Relaxed structures: InGaSe2

Biaxial strain was applied to a sheet of InGaSe2 in its plane. Positive strain is tensile. Only the atoms relaxed in the strained cells.

A sheet of InGaSe2, relaxed in PBE (GPAW):
4
Lattice="3.9387 0 0 -1.9694 3.411 0 0 0 18.1185" pbc="T T F"
Se 1.969 1.137 6.492
Ga 0 2.274 7.627
In 0 2.274 10.271
Se 1.969 1.137 11.617

A sheet of InGaSe2, -1.5% biaxial strain in its plane, relaxed in PBE (GPAW):
4
Lattice="3.8798 0 0 -1.9399 3.36 0 0 0 18.1185" pbc="T T F"
Se 1.94 1.12 6.466
Ga 0 2.24 7.627
In 0 2.24 10.268
Se 1.94 1.12 11.647

A sheet of InGaSe2, -1.5% biaxial strain in its plane, relaxed in r2SCAN (VASP):
4
Lattice="3.8398 0 0 -1.9199 3.3254 0 0 0 18.1185" pbc="T T F"
Se 1.92 1.108 6.499
Ga 0 2.217 7.633
In 0 2.217 10.253
Se 1.92 1.108 11.622

A sheet of InGaSe2, -0.75% biaxial strain in its plane, relaxed in PBE (GPAW):
4
Lattice="3.9093 0 0 -1.9547 3.3856 0 0 0 18.1185" pbc="T T F"
Se 1.955 1.129 6.479
Ga 0 2.257 7.627
In 0 2.257 10.27
Se 1.955 1.129 11.632

A sheet of InGaSe2, -0.75% biaxial strain in its plane, relaxed in r2SCAN (VASP):
4
Lattice="3.8691 0 0 -1.9345 3.3507 0 0 0 18.1185" pbc="T T F"
Se 1.935 1.117 6.512
Ga 0 2.234 7.633
In 0 2.234 10.254
Se 1.935 1.117 11.607

A sheet of InGaSe2, +0.75% biaxial strain in its plane, relaxed in PBE (GPAW):
4
Lattice="3.9684 0 0 -1.9842 3.4367 0 0 0 18.1185" pbc="T T F"
Se 1.984 1.146 6.505
Ga 0 2.291 7.627
In 0 2.291 10.273
Se 1.984 1.146 11.602

A sheet of InGaSe2, +1.5% biaxial strain in its plane, relaxed in PBE (GPAW):
4
Lattice="3.9979 0 0 -1.999 3.4623 0 0 0 18.1185" pbc="T T F"
Se 1.999 1.154 6.519
Ga 0 2.308 7.627
In 0 2.308 10.274
Se 1.999 1.154 11.587
